Relaxed structures: TiV3In2Ge2

In TiV3In2Ge2, every In atom was replaced by Sn, Tl or Pb. Each began in the structure of TiV3In2Ge2, and the atoms and the lattice relaxed within its symmetry.

TiV3In2Ge2 (P3m1), relaxed in LDA (our DFT code):
{"group": "P3m1", "cell": {"a": 3.324, "c": 14.025}, "sites": [["Ge", "1c", "2/3", "1/3", 0.4235], ["Ge", "1c", "2/3", "1/3", 0.914], ["In", "1a", 0, 0, 0.6686], ["In", "1b", "1/3", "2/3", 0.1778], ["Ti", "1a", 0, 0, 0.0239], ["V", "1a", 0, 0, 0.3239], ["V", "1b", "1/3", "2/3", 0.523], ["V", "1b", "1/3", "2/3", 0.8144]]}

TiV3In2Ge2 (P3m1), relaxed in BEEF-vdW (VASP):
{"group": "P3m1", "cell": {"a": 3.397, "c": 14.534}, "sites": [["Ge", "1c", "2/3", "1/3", 0.4234], ["Ge", "1c", "2/3", "1/3", 0.914], ["In", "1a", 0, 0, 0.6687], ["In", "1b", "1/3", "2/3", 0.1778], ["Ti", "1a", 0, 0, 0.0232], ["V", "1a", 0, 0, 0.3243], ["V", "1b", "1/3", "2/3", 0.5224], ["V", "1b", "1/3", "2/3", 0.8154]]}

TiV3In2Ge2 (P3m1), relaxed in r2SCAN+rVV10 (our DFT code):
{"group": "P3m1", "cell": {"a": 3.381, "c": 14.177}, "sites": [["Ge", "1c", "2/3", "1/3", 0.4236], ["Ge", "1c", "2/3", "1/3", 0.9135], ["In", "1a", 0, 0, 0.6685], ["In", "1b", "1/3", "2/3", 0.1782], ["Ti", "1a", 0, 0, 0.0237], ["V", "1a", 0, 0, 0.3241], ["V", "1b", "1/3", "2/3", 0.5229], ["V", "1b", "1/3", "2/3", 0.8148]]}

TiV3Sn2Ge2 (P3m1), spin-polarized, relaxed in PBEsol (VASP):
{"group": "P3m1", "cell": {"a": 3.523, "c": 12.881}, "sites": [["Ge", "1c", "2/3", "1/3", 0.424], ["Ge", "1c", "2/3", "1/3", 0.9131], ["Sn", "1a", 0, 0, 0.6679], ["Sn", "1b", "1/3", "2/3", 0.1795], ["Ti", "1a", 0, 0, 0.0261], ["V", "1a", 0, 0, 0.3224], ["V", "1b", "1/3", "2/3", 0.526], ["V", "1b", "1/3", "2/3", 0.8102]]}

TiV3Sn2Ge2 (P3m1), spin-polarized, relaxed in LDA (our DFT code):
{"group": "P3m1", "cell": {"a": 3.494, "c": 12.709}, "sites": [["Ge", "1c", "2/3", "1/3", 0.424], ["Ge", "1c", "2/3", "1/3", 0.9132], ["Sn", "1a", 0, 0, 0.6681], ["Sn", "1b", "1/3", "2/3", 0.1793], ["Ti", "1a", 0, 0, 0.0261], ["V", "1a", 0, 0, 0.3223], ["V", "1b", "1/3", "2/3", 0.5261], ["V", "1b", "1/3", "2/3", 0.8102]]}

TiV3Pb2Ge2 (P3m1), spin-polarized, unstable to distortion according to a learned potential, relaxed in PBEsol (VASP):
{"group": "P3m1", "cell": {"a": 3.564, "c": 13.077}, "sites": [["Ge", "1c", "2/3", "1/3", 0.4241], ["Ge", "1c", "2/3", "1/3", 0.9131], ["Pb", "1a", 0, 0, 0.6681], ["Pb", "1b", "1/3", "2/3", 0.1789], ["Ti", "1a", 0, 0, 0.0216], ["V", "1a", 0, 0, 0.3271], ["V", "1b", "1/3", "2/3", 0.5218], ["V", "1b", "1/3", "2/3", 0.8145]]}

TiV3Pb2Ge2 (P3m1), spin-polarized, unstable to distortion according to a learned potential, relaxed in LDA (our DFT code):
{"group": "P3m1", "cell": {"a": 3.533, "c": 12.903}, "sites": [["Ge", "1c", "2/3", "1/3", 0.4241], ["Ge", "1c", "2/3", "1/3", 0.9132], ["Pb", "1a", 0, 0, 0.6682], ["Pb", "1b", "1/3", "2/3", 0.1787], ["Ti", "1a", 0, 0, 0.0216], ["V", "1a", 0, 0, 0.3269], ["V", "1b", "1/3", "2/3", 0.522], ["V", "1b", "1/3", "2/3", 0.8145]]}

TiV3Pb2Ge2 (P3m1), spin-polarized, unstable to distortion according to a learned potential, relaxed in BEEF-vdW (VASP) (doubtful):
{"group": "P3m1", "cell": {"a": 3.619, "c": 13.427}, "sites": [["Ge", "1c", "2/3", "1/3", 0.4235], ["Ge", "1c", "2/3", "1/3", 0.9137], ["Pb", "1a", 0, 0, 0.6682], ["Pb", "1b", "1/3", "2/3", 0.1788], ["Ti", "1a", 0, 0, 0.0207], ["V", "1a", 0, 0, 0.3276], ["V", "1b", "1/3", "2/3", 0.5202], ["V", "1b", "1/3", "2/3", 0.8165]]}

TiV3Pb2Ge2 (P3m1), spin-polarized, unstable to distortion according to a learned potential, relaxed in r2SCAN+rVV10 (our DFT code):
{"group": "P3m1", "cell": {"a": 3.576, "c": 13.575}, "sites": [["Ge", "1c", "2/3", "1/3", 0.425], ["Ge", "1c", "2/3", "1/3", 0.9137], ["Pb", "1a", 0, 0, 0.6695], ["Pb", "1b", "1/3", "2/3", 0.1756], ["Ti", "1a", 0, 0, 0.0217], ["V", "1a", 0, 0, 0.3231], ["V", "1b", "1/3", "2/3", 0.5253], ["V", "1b", "1/3", "2/3", 0.8153]]}
